Ag2PNS4 (Cm)

The starting structure is that of AgNO2 (Imm2), with half of the N replaced by P and O replaced by S in one ordered arrangement.

We optimised the atoms and lattice with plane-wave PBE+D3(BJ) in VASP, keeping the symmetry.

Computing times, on virtual CPUs of a shared server
Method | k-points | One run
PBE+D3(BJ) (VASP) | 11×11×4 | 4.7 min on 2 CPUs
One run is the wall time to compute the 8-atom cell from scratch, at fixed geometry with those k-points, plus any analysis of its bands, orbitals and charges, which differs between methods.

The density of states is a broadened average over interpolated bands, and can be 20% or more from the value at the Fermi level itself. The formation energy's elemental references include orthorhombic P and the S8 molecule.

Monoclinic, Cm (No. 8), with a = 9.355 Å, b = 3.487 Å, c = 9.152 Å, β = 94.3°
N 2a (0.794, 0, 0.203)
P 2a (0.308, 0, 0.689)
S 2a (0.837, 0, 0.381), 2a (0.620, 0, 0.165), 2a (0.340, 0, 0.910), 2a (0.089, 0, 0.662)
Ag 2a (0.554, 0, 0.435), 2a (0.057, 0, 0.955)

In PBE+D3(BJ) it is unstable against its elements.

Method | Formation energy (eV/atom) | Volume per atom (Å³) | Density of states at E_F (states/eV per atom)
PBE+D3(BJ) | 0.172 | 18.61 | 0.39

It has no band gap in PBE+D3(BJ), and the states at the Fermi level are mainly S p and Ag d.